Relaxed structures: RbCuC2

In RbCuC2, every C atom was replaced by Si or Ge. Each began in the structure of RbCuC2, and the atoms and the lattice relaxed within its symmetry.

RbCuC2 (P42/mmc), relaxed in BEEF-vdW (VASP):
{"group": "P4_2/mmc", "cell": {"a": 4.965, "c": 8.645}, "sites": [["C", "4k", 0.1261, 0.5, 0.5], ["Cu", "2b", 0.5, 0.5, 0], ["Rb", "2e", 0, 0, 0.25]]}

RbCuC2 (P42/mmc), relaxed in LDA (GPAW):
{"group": "P4_2/mmc", "cell": {"a": 4.852, "c": 7.755}, "sites": [["C", "4k", 0.1283, 0.5, 0.5], ["Cu", "2b", 0.5, 0.5, 0], ["Rb", "2e", 0, 0, 0.25]]}

RbCuC2 (P42/mmc), relaxed in rSCAN (VASP):
{"group": "P4_2/mmc", "cell": {"a": 4.895, "c": 8.329}, "sites": [["C", "4k", 0.1272, 0.5, 0.5], ["Cu", "2b", 0.5, 0.5, 0], ["Rb", "2e", 0, 0, 0.25]]}

RbCuC2 (P42/mmc), relaxed in AM05 (SIESTA):
{"group": "P4_2/mmc", "cell": {"a": 4.932, "c": 8.369}, "sites": [["C", "4k", 0.1301, 0.5, 0.5], ["Cu", "2b", 0.5, 0.5, 0], ["Rb", "2e", 0, 0, 0.25]]}

RbCuSi2 (P42/mmc), unstable to distortion according to a learned potential, relaxed in PBEsol (VASP) (doubtful: two programs disagree under PBEsol):
{"group": "P4_2/mmc", "cell": {"a": 6.439, "c": 7.363}, "sites": [["Cu", "2b", 0.5, 0.5, 0], ["Rb", "2e", 0, 0, 0.25], ["Si", "4k", 0.162, 0.5, 0.5]]}

RbCuSi2 (P42/mmc), unstable to distortion according to a learned potential, relaxed in r2SCAN (VASP) (doubtful: two programs disagree under PBEsol):
{"group": "P4_2/mmc", "cell": {"a": 6.436, "c": 7.971}, "sites": [["Cu", "2b", 0.5, 0.5, 0], ["Rb", "2e", 0, 0, 0.25], ["Si", "4k", 0.1609, 0.5, 0.5]]}

RbCuSi2 (P42/mmc), unstable to distortion according to a learned potential, relaxed in BEEF-vdW (VASP):
{"group": "P4_2/mmc", "cell": {"a": 6.506, "c": 8.66}, "sites": [["Cu", "2b", 0.5, 0.5, 0], ["Rb", "2e", 0, 0, 0.25], ["Si", "4k", 0.1597, 0.5, 0.5]]}

RbCuSi2 (P42/mmc), unstable to distortion according to a learned potential, relaxed in AM05 (SIESTA):
{"group": "P4_2/mmc", "cell": {"a": 6.484, "c": 8.249}, "sites": [["Cu", "2b", 0.5, 0.5, 0], ["Rb", "2e", 0, 0, 0.25], ["Si", "4k", 0.1615, 0.5, 0.5]]}

RbCuGe2 (P42/mmc), unstable to distortion according to a learned potential, relaxed in PBEsol (VASP) (doubtful: two programs disagree under PBEsol):
{"group": "P4_2/mmc", "cell": {"a": 6.587, "c": 7.378}, "sites": [["Cu", "2b", 0.5, 0.5, 0], ["Ge", "4k", 0.164, 0.5, 0.5], ["Rb", "2e", 0, 0, 0.25]]}

RbCuGe2 (P42/mmc), unstable to distortion according to a learned potential, relaxed in r2SCAN (VASP) (doubtful: two programs disagree under PBEsol):
{"group": "P4_2/mmc", "cell": {"a": 6.593, "c": 7.796}, "sites": [["Cu", "2b", 0.5, 0.5, 0], ["Ge", "4k", 0.1631, 0.5, 0.5], ["Rb", "2e", 0, 0, 0.25]]}

RbCuGe2 (P42/mmc), unstable to distortion according to a learned potential, relaxed in BEEF-vdW (VASP):
{"group": "P4_2/mmc", "cell": {"a": 6.711, "c": 8.752}, "sites": [["Cu", "2b", 0.5, 0.5, 0], ["Ge", "4k", 0.1622, 0.5, 0.5], ["Rb", "2e", 0, 0, 0.25]]}

RbCuGe2 (P42/mmc), unstable to distortion according to a learned potential, relaxed in rSCAN (VASP):
{"group": "P4_2/mmc", "cell": {"a": 6.588, "c": 8.14}, "sites": [["Cu", "2b", 0.5, 0.5, 0], ["Ge", "4k", 0.1633, 0.5, 0.5], ["Rb", "2e", 0, 0, 0.25]]}

RbCuGe2 (P42/mmc), unstable to distortion according to a learned potential, relaxed in AM05 (SIESTA):
{"group": "P4_2/mmc", "cell": {"a": 6.637, "c": 8.247}, "sites": [["Cu", "2b", 0.5, 0.5, 0], ["Ge", "4k", 0.1633, 0.5, 0.5], ["Rb", "2e", 0, 0, 0.25]]}
